Relaxed structures: SnSi4C5

One point defect at a time was put into SnSi4C5: Si-on-Sn antisite; H interstitial. The perfect cell has 40 atoms. Its lattice was held, and the atoms relaxed.

A neutral Si-on-Sn antisite in SnSi4C5 (P3m1), 40-atom cell, relaxed in PBE:
{"group": "P3m1", "cell": {"a": 6.385, "c": 13.15}, "sites": [["C", "1a", 0, 0, 0.1505], ["C", "1a", 0, 0, 0.7419], ["C", "1b", "1/3", "2/3", 0.549], ["C", "1b", "1/3", "2/3", 0.9306], ["C", "1c", "2/3", "1/3", 0.3579], ["C", "3d", 0.1652, 0.3303, 0.3554], ["C", "3d", 0.307, 0.1535, 0.9363], ["C", "3d", 0.3332, 0.1666, 0.5496], ["C", "3d", 0.5001, 0.0003, 0.1683], ["C", "3d", 0.5006, 0.0011, 0.7443], ["Si", "1a", 0, 0, 0.597], ["Si", "1a", 0, 0, 0.9929], ["Si", "1b", "1/3", "2/3", 0.4022], ["Si", "1b", "1/3", "2/3", 0.7902], ["Si", "1c", "2/3", "1/3", 0.2132], ["Si", "3d", 0.1649, 0.3297, 0.2091], ["Si", "3d", 0.3295, 0.1647, 0.7919], ["Si", "3d", 0.333, 0.1665, 0.4042], ["Si", "3d", 0.5004, 0.0007, 0.5978], ["Sn", "3d", 0.5001, 0.0003, 0.0014]]}

A neutral H interstitial in SnSi4C5 (P3m1), 40-atom cell, relaxed in PBE:
41
Lattice="6.3849 0 0 -3.1924 5.5294 0 0 0 13.1504" pbc="T T T"
Sn 0.029 1.827 0.043
Sn 1.527 4.648 0.036
Sn 3.218 1.912 0.091
Sn -1.643 4.552 0.091
C 0.042 1.819 2.244
C 3.239 1.818 2.268
C -1.551 4.58 2.268
C 1.637 4.584 2.267
Si 1.635 0.899 2.837
Si 4.836 0.896 2.846
Si 0.046 3.658 2.846
Si 3.231 3.664 2.853
C 1.637 0.898 4.728
C 4.831 0.899 4.733
C 0.041 3.661 4.733
C 3.235 3.662 4.738
Si -1.552 2.739 5.337
Si 1.635 2.738 5.334
Si -3.15 5.509 5.334
Si 0.04 5.506 5.333
C -1.552 2.739 7.23
C 1.637 2.739 7.229
C -3.15 5.507 7.229
C 0.041 5.506 7.232
Si 0.041 1.82 7.845
Si 3.236 1.827 7.832
Si -1.56 4.578 7.832
Si 1.644 4.581 7.825
C 3.237 1.824 9.736
C -1.557 4.579 9.736
C 1.651 4.576 9.729
C 0.039 1.82 9.756
Si 0.062 5.494 10.255
Si -1.558 2.743 10.362
Si 1.632 2.744 10.359
Si -3.157 5.508 10.359
H 2.077 0.644 11.771
C 3.005 0.108 12.121
C -1.563 2.746 12.228
C 1.597 2.803 12.224
C 3.16 5.51 12.224
